Relaxed structures: WPt2Co

Hydrostatic pressure was applied to WPt2Co. The atoms and the lattice relaxed at each pressure.

WPt2Co (Cmcm), spin-polarized, relaxed in LDA (our DFT code):
{"group": "Cmcm", "cell": {"a": 5.304, "b": 9.411, "c": 4.353}, "sites": [["Co", "4c", 0, 0.3259, 0.25], ["Pt", "8g", 0.2496, 0.4129, 0.75], ["W", "4c", 0, 0.1736, 0.75]]}

WPt2Co (Cmcm), spin-polarized, relaxed in r2SCAN+rVV10 (our DFT code) (doubtful):
{"group": "Cmcm", "cell": {"a": 5.367, "b": 9.613, "c": 4.378}, "sites": [["Co", "4c", 0, 0.3347, 0.25], ["Pt", "8g", 0.2493, 0.4117, 0.75], ["W", "4c", 0, 0.1719, 0.75]]}

WPt2Co (Cmcm), at 2 GPa, spin-polarized, relaxed in PBEsol (VASP):
{"group": "Cmcm", "cell": {"a": 5.325, "b": 9.447, "c": 4.376}, "sites": [["Co", "4c", 0, 0.3266, 0.25], ["Pt", "8g", 0.2496, 0.4129, 0.75], ["W", "4c", 0, 0.1732, 0.75]]}

WPt2Co (Cmcm), at 2 GPa, spin-polarized, relaxed in LDA (our DFT code):
{"group": "Cmcm", "cell": {"a": 5.293, "b": 9.39, "c": 4.344}, "sites": [["Co", "4c", 0, 0.3261, 0.25], ["Pt", "8g", 0.2495, 0.413, 0.75], ["W", "4c", 0, 0.1736, 0.75]]}

WPt2Co (Cmcm), at 2 GPa, spin-polarized, relaxed in r2SCAN+rVV10 (our DFT code) (doubtful):
{"group": "Cmcm", "cell": {"a": 5.356, "b": 9.582, "c": 4.37}, "sites": [["Co", "4c", 0, 0.3345, 0.25], ["Pt", "8g", 0.2492, 0.4119, 0.75], ["W", "4c", 0, 0.1719, 0.75]]}

WPt2Co (Cmcm), at 4 GPa, spin-polarized, relaxed in PBEsol (VASP):
{"group": "Cmcm", "cell": {"a": 5.314, "b": 9.425, "c": 4.368}, "sites": [["Co", "4c", 0, 0.3268, 0.25], ["Pt", "8g", 0.2495, 0.413, 0.75], ["W", "4c", 0, 0.1731, 0.75]]}

WPt2Co (Cmcm), at 4 GPa, spin-polarized, relaxed in LDA (our DFT code):
{"group": "Cmcm", "cell": {"a": 5.284, "b": 9.369, "c": 4.336}, "sites": [["Co", "4c", 0, 0.3263, 0.25], ["Pt", "8g", 0.2494, 0.413, 0.75], ["W", "4c", 0, 0.1735, 0.75]]}

WPt2Co (Cmcm), at 4 GPa, spin-polarized, relaxed in r2SCAN+rVV10 (our DFT code) (doubtful):
{"group": "Cmcm", "cell": {"a": 5.344, "b": 9.551, "c": 4.363}, "sites": [["Co", "4c", 0, 0.3344, 0.25], ["Pt", "8g", 0.2492, 0.412, 0.75], ["W", "4c", 0, 0.1719, 0.75]]}

WPt2Co (Cmcm), at 6 GPa, spin-polarized, relaxed in PBEsol (VASP):
{"group": "Cmcm", "cell": {"a": 5.304, "b": 9.405, "c": 4.359}, "sites": [["Co", "4c", 0, 0.327, 0.25], ["Pt", "8g", 0.2494, 0.4131, 0.75], ["W", "4c", 0, 0.1731, 0.75]]}

WPt2Co (Cmcm), at 6 GPa, spin-polarized, relaxed in LDA (our DFT code):
{"group": "Cmcm", "cell": {"a": 5.274, "b": 9.349, "c": 4.328}, "sites": [["Co", "4c", 0, 0.3265, 0.25], ["Pt", "8g", 0.2493, 0.4131, 0.75], ["W", "4c", 0, 0.1734, 0.75]]}

WPt2Co (Cmcm), at 6 GPa, spin-polarized, relaxed in r2SCAN+rVV10 (our DFT code) (doubtful):
{"group": "Cmcm", "cell": {"a": 5.333, "b": 9.521, "c": 4.355}, "sites": [["Co", "4c", 0, 0.3342, 0.25], ["Pt", "8g", 0.2491, 0.4121, 0.75], ["W", "4c", 0, 0.1719, 0.75]]}
